Relaxed structures: Ti8GaN4

In Ti8GaN4, every Ti atom was replaced by Fe, Sn or Hf. Each began in the structure of Ti8GaN4, and the atoms and the lattice relaxed within its symmetry.

Ti8GaN4 (I4/m), unstable to distortion according to a learned potential, relaxed in PBEsol:
{"group": "I4/m", "cell": {"a": 10.305, "c": 2.998}, "sites": [["Ga", "2a", 0, 0, 0], ["N", "8h", 0.154, 0.3206, 0], ["Ti", "8h", 0.0415, 0.6604, 0], ["Ti", "8h", 0.1466, 0.1843, 0.5]]}

Sn8GaN4 (I4/m), unstable to distortion according to a learned potential, relaxed in PBEsol:
{"group": "I4/m", "cell": {"a": 12.363, "c": 3.393}, "sites": [["Ga", "2a", 0, 0, 0], ["N", "8h", 0.1559, 0.7437, 0], ["Sn", "8h", 0.0075, 0.6578, 0], ["Sn", "8h", 0.1493, 0.1883, 0.5]]}

Hf8GaN4 (I4/m), unstable to distortion according to a learned potential, relaxed in PBEsol:
{"group": "I4/m", "cell": {"a": 11.057, "c": 3.208}, "sites": [["Ga", "2a", 0, 0, 0], ["Hf", "8h", 0.0409, 0.3387, 0], ["Hf", "8h", 0.1435, 0.8204, 0.5], ["N", "8h", 0.1556, 0.683, 0]]}

Hf8GaN4 (I4/m), held on the lattice of Ti8GaN4, relaxed in r2SCAN:
{"group": "I4/m", "cell": {"a": 10.365, "c": 3.021}, "sites": [["Ga", "2a", 0, 0, 0], ["Hf", "8h", 0.0422, 0.3389, 0], ["Hf", "8h", 0.136, 0.829, 0.5], ["N", "8h", 0.1578, 0.6871, 0]]}

Hf8GaN4 (I4/m), held on the lattice of Ti8GaN4, relaxed in PBEsol:
{"group": "I4/m", "cell": {"a": 10.305, "c": 2.999}, "sites": [["Ga", "2a", 0, 0, 0], ["Hf", "8h", 0.0417, 0.3384, 0], ["Hf", "8h", 0.1359, 0.8293, 0.5], ["N", "8h", 0.1583, 0.6865, 0]]}
